Relaxed structures: Co2FeSi

In Co2FeSi, one Fe atom in 8 was replaced by Mg or Pd. All runs used one cell of 32 atoms, in which the atoms and the lattice relaxed.

Mg substituting for Fe in Co2FeSi (Fm-3m), 1 in 8, spin-polarized, relaxed in PBEsol (VASP):
{"group": "Fm-3m", "cell": {"a": 11.126}, "sites": [["Co", "32f", 0.1246, 0.1246, 0.3754], ["Co", "32f", 0.128, 0.128, 0.128], ["Fe", "4b", 0, 0, 0.5], ["Fe", "24d", 0, 0.25, 0.25], ["Mg", "4a", 0, 0, 0], ["Si", "8c", 0.25, 0.25, 0.25], ["Si", "24e", 0, 0, 0.2496]]}

Pd substituting for Fe in Co2FeSi (Fm-3m), 1 in 8, spin-polarized, relaxed in PBEsol (VASP):
{"group": "Fm-3m", "cell": {"a": 11.134}, "sites": [["Co", "32f", 0.1238, 0.1238, 0.3762], ["Co", "32f", 0.131, 0.131, 0.131], ["Fe", "4b", 0, 0, 0.5], ["Fe", "24d", 0, 0.25, 0.25], ["Pd", "4a", 0, 0, 0], ["Si", "8c", 0.25, 0.25, 0.25], ["Si", "24e", 0, 0, 0.246]]}
